Relaxed structures: In2O3

In In2O3, one In atom in 12 was replaced by Zn, Cd or Sn. All runs used one cell of 30 atoms, in which the atoms and the lattice relaxed.

Cd substituting for In in In2O3 (R-3c), 1 in 12, spin-polarized, relaxed in PBEsol (VASP):
30
Lattice="-5.5279 0 0 2.764 4.7873 0 0 0 -14.5917" pbc="T T T"
In 0 3.192 -14.229
O -1.948 0.18 -13.373
O -4.398 1.596 -13.373
O -1.946 3.01 -13.373
In 0 0 -12.52
In -2.764 1.596 -11.815
O -3.893 0 -10.955
O -0.818 1.416 -10.955
O 1.946 3.371 -10.955
In 0 3.192 -10.098
In 0 0 -9.394
O 0.816 1.774 -8.535
O -1.636 3.193 -8.535
O 0.819 4.607 -8.535
In -2.764 1.596 -7.669
In 0 3.192 -6.971
O -3.513 0.186 -6.096
O -1.169 1.653 -6.096
O -3.611 2.949 -6.096
Cd 0 0 -5.234
In -2.764 1.596 -4.519
O -1.668 0.021 -3.59
O -4.676 1.433 -3.59
O -1.949 3.333 -3.59
In 0 3.192 -2.754
In 0 0 -2.092
O -0.812 1.769 -1.194
O 1.638 3.2 -1.194
O -0.826 4.606 -1.194
In -2.764 1.596 -0.352

Sn substituting for In in In2O3 (R-3c), 1 in 12, relaxed in PBEsol (VASP):
30
Lattice="-5.5357 0 0 2.7678 4.794 0 0 0 -14.5711" pbc="T T T"
In 0 3.196 -14.209
O -1.945 0.18 -13.362
O -4.407 1.594 -13.362
O -1.952 3.02 -13.362
In 0 0 -12.485
In -2.768 1.598 -11.789
O -3.899 0.004 -10.921
O -0.822 1.415 -10.921
O -3.583 3.375 -10.921
In 0 3.196 -10.077
In 0 0 -9.363
O 0.813 1.782 -8.484
O -1.631 3.199 -8.484
O 0.818 4.607 -8.484
In -2.768 1.598 -7.68
In 0 3.196 -6.946
O -3.655 0.183 -6.052
O -1.099 1.538 -6.052
O -3.55 3.074 -6.052
Sn 0 0 -5.16
In -2.768 1.598 -4.499
O 0.789 1.392 -3.689
O -1.957 3.415 -3.689
O 1.168 4.782 -3.689
In 0 3.196 -2.778
In 0 0 -2.006
O -0.831 1.793 -1.238
O 1.631 3.177 -1.238
O -0.799 4.618 -1.238
In -2.768 1.598 -0.335
